Relaxed structures: Fe3Pd13

In Fe3Pd13, one Pd atom in 26 (site 3 of 7) was replaced by Cu, Ag or Pt. All runs used one cell of 32 atoms, in which the atoms and the lattice relaxed.

Fe3Pd13 (Amm2), spin-polarized, relaxed in r2SCAN:
{"group": "Amm2", "cell": {"a": 7.691, "b": 7.66, "c": 7.91}, "sites": [["Fe", "2a", 0, 0, 0.0015], ["Fe", "4c", 0.2609, 0, 0.725], ["Pd", "2a", 0, 0, 0.4837], ["Pd", "2b", 0.5, 0, 0.4833], ["Pd", "2b", 0.5, 0, 0.9771], ["Pd", "4c", 0.2399, 0, 0.232], ["Pd", "4d", 0, 0.2257, 0.7399], ["Pd", "4e", 0.5, 0.2476, 0.7303], ["Pd", "8f", 0.2445, 0.2418, 0.9812]]}

Fe3Pd13 (Amm2), spin-polarized, relaxed in PBEsol:
{"group": "Amm2", "cell": {"a": 7.649, "b": 7.618, "c": 7.78}, "sites": [["Fe", "2a", 0, 0, 0.9988], ["Fe", "4c", 0.258, 0, 0.7258], ["Pd", "2a", 0, 0, 0.485], ["Pd", "2b", 0.5, 0, 0.4844], ["Pd", "2b", 0.5, 0, 0.9772], ["Pd", "4c", 0.2414, 0, 0.2318], ["Pd", "4d", 0, 0.2303, 0.7388], ["Pd", "4e", 0.5, 0.2478, 0.7309], ["Pd", "8f", 0.2452, 0.2431, 0.9812]]}

Cu substituting for Pd (site 3 of 7) in Fe3Pd13 (Amm2), 1 in 26, spin-polarized, relaxed in r2SCAN:
32
Lattice="0 -7.6113 0 7.7001 0 0 0 0 7.8973" pbc="T T T"
Fe 0 0 0.033
Pd 3.85 -5.697 1.827
Fe 2.011 -3.806 1.775
Fe 5.689 -3.806 1.775
Pd 3.85 -1.915 1.827
Pd 1.866 0 1.846
Pd 5.835 0 1.846
Pd 0 -5.519 1.912
Pd 0 -2.092 1.912
Pd 1.91 -5.688 3.809
Pd 5.79 -5.688 3.809
Pd 3.85 -3.806 3.771
Pd 1.91 -1.923 3.809
Pd 5.79 -1.923 3.809
Pd 0 0 3.824
Cu 3.85 0 3.754
Fe 0 -3.806 3.97
Pd 3.85 -5.798 5.728
Pd 3.85 -1.813 5.728
Fe 1.976 0 5.743
Fe 5.724 0 5.743
Pd 0 -5.872 5.84
Pd 1.871 -3.806 5.768
Pd 5.829 -3.806 5.768
Pd 0 -1.739 5.84
Pd 1.885 -5.77 7.747
Pd 5.815 -5.77 7.747
Pd 1.885 -1.841 7.747
Pd 5.815 -1.841 7.747
Pd 3.85 0 7.729
Pd 0 -3.806 7.767
Pd 3.85 -3.806 7.751

Cu substituting for Pd (site 3 of 7) in Fe3Pd13 (Amm2), 1 in 26, spin-polarized, relaxed in PBEsol:
32
Lattice="0 -7.581 0 7.6468 0 0 0 0 7.7718" pbc="T T T"
Fe 0 0 0.005
Pd 3.823 -5.675 1.803
Fe 1.976 -3.79 1.751
Fe 5.671 -3.79 1.751
Pd 3.823 -1.906 1.803
Pd 1.863 0 1.815
Pd 5.783 0 1.815
Pd 0 -5.534 1.867
Pd 0 -2.047 1.867
Pd 1.897 -5.665 3.748
Pd 5.75 -5.665 3.748
Pd 3.823 -3.79 3.711
Pd 1.897 -1.916 3.748
Pd 5.75 -1.916 3.748
Cu 3.823 0 3.716
Pd 0 0 3.771
Fe 0 -3.79 3.882
Pd 3.823 -5.761 5.647
Pd 3.823 -1.82 5.647
Pd 0 -5.822 5.739
Pd 1.864 -3.79 5.678
Pd 5.783 -3.79 5.678
Pd 0 -1.759 5.739
Fe 1.953 0 5.653
Fe 5.694 0 5.653
Pd 1.878 -5.738 7.626
Pd 5.769 -5.738 7.626
Pd 3.823 -3.79 7.639
Pd 1.878 -1.843 7.626
Pd 5.769 -1.843 7.626
Pd 3.823 0 7.605
Pd 0 -3.79 7.654

Ag substituting for Pd (site 3 of 7) in Fe3Pd13 (Amm2), 1 in 26, spin-polarized, relaxed in r2SCAN:
32
Lattice="0 -7.6509 0 7.6991 0 0 0 0 7.9444" pbc="T T T"
Fe 0 0 0.019
Pd 3.85 -5.692 1.808
Fe 2.006 -3.825 1.786
Fe 5.693 -3.825 1.786
Pd 3.85 -1.959 1.808
Pd 1.833 0 1.832
Pd 5.866 0 1.832
Pd 0 -5.545 1.906
Pd 0 -2.106 1.906
Pd 1.875 -5.672 3.826
Pd 5.824 -5.672 3.826
Pd 3.85 -3.825 3.795
Pd 1.875 -1.979 3.826
Pd 5.824 -1.979 3.826
Ag 3.85 0 3.776
Pd 0 0 3.853
Fe 0 -3.825 3.992
Pd 3.85 -5.786 5.795
Pd 1.86 -3.825 5.812
Pd 5.839 -3.825 5.812
Pd 3.85 -1.865 5.795
Fe 1.955 0 5.827
Fe 5.744 0 5.827
Pd 0 -5.906 5.877
Pd 0 -1.745 5.877
Pd 1.882 -5.797 7.792
Pd 5.817 -5.797 7.792
Pd 0 -3.825 7.813
Pd 3.85 -3.825 7.791
Pd 1.882 -1.854 7.792
Pd 5.817 -1.854 7.792
Pd 3.85 0 7.773

Ag substituting for Pd (site 3 of 7) in Fe3Pd13 (Amm2), 1 in 26, spin-polarized, relaxed in PBEsol:
32
Lattice="0 -7.6211 0 7.648 0 0 0 0 7.8092" pbc="T T T"
Pd 3.824 -5.676 1.785
Fe 1.973 -3.811 1.76
Fe 5.675 -3.811 1.76
Pd 3.824 -1.945 1.785
Pd 1.834 0 1.801
Pd 5.814 0 1.801
Pd 0 -5.561 1.863
Pd 0 -2.06 1.863
Pd 3.824 -3.811 3.73
Ag 3.824 0 3.736
Pd 1.868 -5.657 3.76
Pd 5.78 -5.657 3.76
Pd 1.868 -1.964 3.76
Pd 5.78 -1.964 3.76
Pd 0 0 3.795
Fe 0 -3.811 3.899
Pd 3.824 -5.75 5.706
Pd 1.855 -3.811 5.712
Pd 5.793 -3.811 5.712
Pd 3.824 -1.871 5.706
Fe 1.928 0 5.725
Fe 5.72 0 5.725
Pd 0 -5.853 5.768
Pd 0 -1.768 5.768
Pd 3.824 0 7.64
Pd 1.875 -5.765 7.662
Pd 5.773 -5.765 7.662
Pd 0 -3.811 7.691
Pd 3.824 -3.811 7.672
Pd 1.875 -1.856 7.662
Pd 5.773 -1.856 7.662
Fe 0 0 7.797

Pt substituting for Pd (site 3 of 7) in Fe3Pd13 (Amm2), 1 in 26, spin-polarized, relaxed in r2SCAN:
32
Lattice="0 -7.6679 0 7.6961 0 0 0 0 7.9022" pbc="T T T"
Fe 0 0 0.001
Pd 3.848 -5.743 1.826
Fe 2.006 -3.834 1.778
Fe 5.691 -3.834 1.778
Pd 3.848 -1.925 1.826
Pd 1.846 0 1.833
Pd 5.851 0 1.833
Pd 0 -5.567 1.894
Pd 0 -2.101 1.894
Pd 1.88 -5.684 3.8
Pd 5.816 -5.684 3.8
Pd 3.848 -3.834 3.767
Pd 1.88 -1.983 3.8
Pd 5.816 -1.983 3.8
Pd 0 0 3.823
Pt 3.848 0 3.835
Fe 0 -3.834 3.96
Fe 2.019 0 5.715
Fe 5.678 0 5.715
Pd 0 -5.939 5.847
Pd 3.848 -5.756 5.777
Pd 1.842 -3.834 5.787
Pd 5.854 -3.834 5.787
Pd 3.848 -1.912 5.777
Pd 0 -1.729 5.847
Pd 3.848 0 7.717
Pd 1.882 -5.813 7.755
Pd 5.814 -5.813 7.755
Pd 0 -3.834 7.775
Pd 3.848 -3.834 7.781
Pd 1.882 -1.855 7.755
Pd 5.814 -1.855 7.755

Pt substituting for Pd (site 3 of 7) in Fe3Pd13 (Amm2), 1 in 26, spin-polarized, relaxed in PBEsol:
32
Lattice="0 -7.6203 0 7.6564 0 0 0 0 7.7779" pbc="T T T"
Pd 3.828 -5.706 1.8
Fe 1.973 -3.81 1.755
Fe 5.683 -3.81 1.755
Pd 3.828 -1.914 1.8
Pd 1.847 0 1.802
Pd 5.81 0 1.802
Pd 0 -5.566 1.856
Pd 0 -2.055 1.856
Pd 1.877 -5.661 3.741
Pd 5.779 -5.661 3.741
Pd 3.828 -3.81 3.71
Pd 1.877 -1.959 3.741
Pd 5.779 -1.959 3.741
Pd 0 0 3.773
Pt 3.828 0 3.779
Fe 0 -3.81 3.879
Fe 1.982 0 5.634
Fe 5.674 0 5.634
Pd 0 -5.866 5.746
Pd 3.828 -5.723 5.69
Pd 1.845 -3.81 5.694
Pd 5.811 -3.81 5.694
Pd 3.828 -1.898 5.69
Pd 0 -1.755 5.746
Pd 1.877 -5.767 7.632
Pd 5.779 -5.767 7.632
Pd 1.877 -1.853 7.632
Pd 5.779 -1.853 7.632
Pd 3.828 0 7.597
Pd 0 -3.81 7.662
Pd 3.828 -3.81 7.664
Fe 0 0 7.762
